Relaxed structures: YIn2AlO6

The amount of Ce in YIn2AlO6 was varied, by putting it in place of one Y atom in cells of 70 and 40 atoms. In each cell the atoms and the lattice relaxed.

Ce substituting for Y in YIn2AlO6 (R3), 14.3% Ce, spin-polarized, relaxed in PBEsol:
{"group": "R3", "cell": {"a": 14.366, "c": 13.866}, "sites": [["Al", "3a", 0, 0, 0.6494], ["Al", "9b", 0.0477, 0.24, 0.3159], ["Al", "9b", 0.1434, 0.7145, 0.6503], ["Ce", "3a", 0, 0, 0.3809], ["In", "3a", 0, 0, 0.1469], ["In", "3a", 0, 0, 0.865], ["In", "9b", 0.0487, 0.2377, 0.8104], ["In", "9b", 0.0488, 0.2401, 0.5319], ["In", "9b", 0.1414, 0.7155, 0.1443], ["In", "9b", 0.1436, 0.715, 0.8654], ["O", "9b", 0.0015, 0.6921, 0.0753], ["O", "9b", 0.0188, 0.3402, 0.9153], ["O", "9b", 0.0218, 0.8821, 0.0762], ["O", "9b", 0.0364, 0.5523, 0.9148], ["O", "9b", 0.0395, 0.5823, 0.2491], ["O", "9b", 0.0493, 0.9297, 0.7409], ["O", "9b", 0.0662, 0.5791, 0.583], ["O", "9b", 0.0724, 0.8963, 0.4078], ["O", "9b", 0.1169, 0.3603, 0.4071], ["O", "9b", 0.1328, 0.0287, 0.2501], ["O", "9b", 0.1336, 0.0574, 0.5789], ["O", "9b", 0.1456, 0.4075, 0.0754], ["O", "9b", 0.1611, 0.0549, 0.9158], ["O", "9b", 0.1657, 0.3786, 0.742], ["Y", "9b", 0.0478, 0.2379, 0.0352], ["Y", "9b", 0.1428, 0.7148, 0.3675]]}

Ce substituting for Y in YIn2AlO6 (R3), 25% Ce, spin-polarized, relaxed in PBEsol:
{"group": "R3", "cell": {"a": 10.883, "c": 13.837}, "sites": [["Al", "3a", 0, 0, 0.3512], ["Al", "9b", 0.1679, 0.8318, 0.6836], ["Ce", "3a", 0, 0, 0.6183], ["In", "3a", 0, 0, 0.1354], ["In", "3a", 0, 0, 0.8524], ["In", "9b", 0.0037, 0.5032, 0.8564], ["In", "9b", 0.1666, 0.3354, 0.4671], ["O", "9b", 0.0143, 0.1439, 0.2598], ["O", "9b", 0.0149, 0.6443, 0.2583], ["O", "9b", 0.0205, 0.2115, 0.5922], ["O", "9b", 0.0236, 0.8531, 0.7494], ["O", "9b", 0.0248, 0.3561, 0.7518], ["O", "9b", 0.1469, 0.6684, 0.7512], ["O", "9b", 0.1626, 0.1429, 0.4214], ["O", "9b", 0.1842, 0.4808, 0.5909], ["Y", "9b", 0.0015, 0.4997, 0.632]]}
